Relaxed structures: Pd8Si2S

Films of Pd8Si2S with (110) faces were cut to different thicknesses. Each has the bulk's composition, and bare surfaces. Indices refer to the conventional cell of the ordered crystal (C2/m). The in-plane lattice was held at the bulk's, and all atoms relaxed.

Pd8Si2S (C2/m), relaxed in PBEsol:
{"group": "C2/m", "cell": {"a": 14.507, "b": 3.975, "c": 5.69, "beta": 107.63}, "sites": [["Pd", "4i", 0.0314, 0.5, 0.7799], ["Pd", "4i", 0.0925, 0, 0.4528], ["Pd", "4i", 0.168, 0, 0.9684], ["Pd", "4i", 0.2061, 0.5, 0.3149], ["S", "2a", 0, 0, 0], ["Si", "4i", 0.1812, 0.5, 0.6992]]}

The (110) surface of Pd8Si2S (C2/m), 3.8 Å film, relaxed in r2SCAN:
11
Lattice="5.8283 0.0199 0 -2.225 7.2622 0 0 0 16.5804" pbc="T T F"
Pd -0.916 7.166 6.717
Pd 2.694 5.083 7.148
Si 0.365 5.406 7.381
Pd -0.86 3.438 7.494
Pd 3.744 0.03 8.285
S 0.004 1.11 8.29
Pd 2.092 2.211 8.296
Pd -1.358 6.045 9.086
Si 3.246 4.097 9.2
Pd 0.917 4.42 9.432
Pd 4.527 2.336 9.863

The (110) surface of Pd8Si2S (C2/m), 3.8 Å film, relaxed in PBEsol:
11
Lattice="5.6903 0.0001 0 -2.1968 7.1929 0 0 0 16.5804" pbc="T T F"
Pd -0.954 7.093 6.708
Pd 2.65 5.03 7.153
Pd -0.868 3.297 7.448
Si 0.296 5.306 7.375
Pd 2.048 2.221 8.225
S 0 1.099 8.29
Pd 1.445 7.17 8.356
Pd -1.329 6.093 9.132
Si 3.198 4.084 9.206
Pd 0.843 4.36 9.428
Pd 4.447 2.297 9.872

The (110) surface of Pd8Si2S (C2/m), 7.6 Å film, relaxed in r2SCAN (doubtful: the cells may differ in a second way, such as a distortion that only some of them made, so their differences needn't come from the stated change):
22
Lattice="5.8283 0.0199 0 -2.225 7.2622 0 0 0 20.4008" pbc="T T F"
Pd -0.588 6.819 7.038
S 0.131 1.413 7.076
Pd 1.93 3.091 7.275
Si 0.907 5.235 7.808
Pd -0.794 3.414 7.998
Pd 3.918 0.782 8.198
Pd 3.173 5.458 8.174
Si 3.142 2.741 9.304
Pd 1.102 1.377 9.393
Pd -0.307 6.168 9.657
Pd 1.255 4.02 9.903
Pd 2.36 6.593 10.498
Pd 3.922 4.445 10.744
Pd 4.738 1.974 11.008
Si 2.698 0.61 11.097
Pd 1.922 2.569 12.203
Pd 0.442 5.156 12.227
Pd -1.419 7.18 12.403
Si 2.708 5.378 12.593
Pd 3.91 0.26 13.126
S -0.12 1.918 13.325
Pd 4.203 3.794 13.363

The (110) surface of Pd8Si2S (C2/m), 7.6 Å film, relaxed in PBEsol (doubtful: the cells may differ in a second way, such as a distortion that only some of them made, so their differences needn't come from the stated change):
22
Lattice="5.6903 0.0001 0 -2.1968 7.1929 0 0 0 20.4008" pbc="T T F"
S 0.124 1.407 6.996
Pd -0.637 6.764 7.02
Pd 1.921 3.011 7.271
Si 0.868 5.166 7.781
Pd -0.8 3.354 7.929
Pd 3.856 0.695 8.152
Pd 3.103 5.371 8.221
Pd 1 1.321 9.32
Si 3.081 2.643 9.323
Pd -0.301 6.109 9.64
Pd 1.183 3.934 9.894
Pd 2.311 6.555 10.507
Pd 3.795 4.38 10.761
Si 2.61 0.653 11.078
Pd 4.69 1.975 11.081
Pd 1.835 2.601 12.249
Pd 0.39 5.118 12.179
Pd -1.397 7.135 12.471
Si 2.626 5.323 12.62
Pd 3.77 0.285 13.13
S -0.124 1.889 13.405
Pd 4.13 3.725 13.38

The (110) surface of Pd8Si2S (C2/m), 11.5 Å film, relaxed in r2SCAN:
33
Lattice="5.8283 0.0199 0 -2.225 7.2622 0 0 0 24.2212" pbc="T T F"
Pd -0.833 7.172 6.653
Pd 2.727 5.111 7.278
Si 0.431 5.399 7.332
Pd -0.856 3.455 7.743
S -0.053 1.219 7.961
Pd 2.214 2.428 8.065
Pd 1.392 7.253 8.571
Pd -1.237 6.016 9.056
Si 3.302 4.07 9.501
Pd 1.005 4.501 9.522
Pd 4.426 2.103 10.1
Pd 1.296 1.172 10.282
Si 0.356 6.565 10.905
Pd 2.66 6.223 11.014
Pd -0.954 4.53 11.474
Pd 2.315 3.437 11.748
S 0.008 2.221 12.111
Pd 3.529 1.024 12.473
Pd -1.256 7.173 12.747
Pd 0.959 5.501 13.207
Si 3.262 5.158 13.316
Pd 4.547 3.289 13.939
Pd 1.417 2.359 14.121
Si 2.542 0.392 14.72
Pd 2.614 7.222 14.699
Pd -0.972 5.688 15.166
Pd 2.227 4.471 15.65
Pd 3.629 2.033 16.156
S 0.069 3.223 16.26
Pd 0.871 0.987 16.478
Si 3.188 6.325 16.889
Pd 0.892 6.612 16.943
Pd -1.377 4.532 17.568

The (110) surface of Pd8Si2S (C2/m), 11.5 Å film, relaxed in PBEsol:
33
Lattice="5.6903 0.0001 0 -2.1968 7.1929 0 0 0 24.2212" pbc="T T F"
Pd -0.813 7.036 6.602
Pd 2.726 4.994 7.246
Si 0.417 5.235 7.286
Pd -0.832 3.277 7.729
S 0 1.077 7.998
Pd 2.1 2.355 7.978
Pd 1.398 7.128 8.486
Pd -1.215 5.997 9.043
Si 3.237 3.977 9.472
Pd 0.958 4.405 9.494
Pd 4.284 1.989 10.104
Pd 1.29 1.201 10.283
Si 0.318 6.485 10.909
Pd 2.599 6.146 10.994
Pd -0.927 4.428 11.463
Pd 2.206 3.402 11.737
S 0 2.197 12.111
Pd 3.485 0.993 12.484
Pd -1.27 7.16 12.758
Pd 0.895 5.442 13.227
Si 3.176 5.102 13.312
Pd 4.401 3.193 13.938
Pd 1.406 2.406 14.118
Si 2.454 0.417 14.749
Pd 2.536 7.182 14.727
Pd -0.982 5.59 15.178
Pd 2.096 4.459 15.735
Pd 3.591 2.04 16.243
S 0 3.317 16.223
Pd 0.832 1.118 16.492
Si 3.076 6.353 16.936
Pd 0.768 6.593 16.975
Pd -1.384 4.552 17.619
